Ga10PN5As4 (Pm)

This crystal was derived from Ga5P3As2 (R3m; itself made from GaP by substitution) by replacing 83.3% of the P by N in an ordered pattern.

Method
Structure relaxed by PBE in the program VASP. Relaxed separately: the machine-learned potential PET-OMat-S.

Computing times, on virtual CPUs of a shared server
Method | k-points | One run
PBE (VASP) | 8×5×2 | 3.4 min on 12 CPUs
PET-OMat-S | n/a | under 1 s on 1 CPU
One run is the wall time to compute the 20-atom cell from scratch, at fixed geometry with those k-points, plus any analysis of its bands, orbitals and charges, which differs between methods.

The density of states is a broadened average over interpolated bands, and can be 20% or more from the value at the Fermi level itself. The formation energy's elemental references include orthorhombic P.

Structure
The crystal is monoclinic (Pm). Its primitive cell in POSCAR format:
Ga10PN5As4
1.0
-3.1346 0 -1.8098
-3.1441 0.003 5.4457
1.0445 15.0208 -1.8091
N P Ga As
5 1 10 4
Direct
0 0.0534 0.1256
0.5 0.5329 0.1314
0 0.2499 0.7721
0.5 0.7609 0.7657
0.5 0.1513 0.9493
0 0.6509 0.9506
0 0.0286 0.9938
0.5 0.4661 0.9993
0.5 0.8901 0.1592
0 0.3882 0.1683
0 0.8023 0.3982
0.5 0.2982 0.4065
0 0.2056 0.642
0.5 0.7185 0.6359
0.5 0.1054 0.8146
0 0.6 0.7976
0.5 0.9467 0.3265
0 0.4411 0.3343
0 0.8555 0.5601
0.5 0.3542 0.5692

Stability
At 0 K, PET-OMat-S finds a vibration that is very soft or unstable. Its PBE energy of mixing from Ga5P3As2 and Ga5N3As2 in the R3m structure is +42 meV/atom.

Properties
Property | PBE | PET-OMat-S
Formation energy (eV/atom) | −0.098 | −0.125
Volume per atom (Å³) | 17.09 | 17.01
Density of states within 0.4 eV of E_F (states/eV per atom) | 0.10 | n/a

It has no band gap in PBE.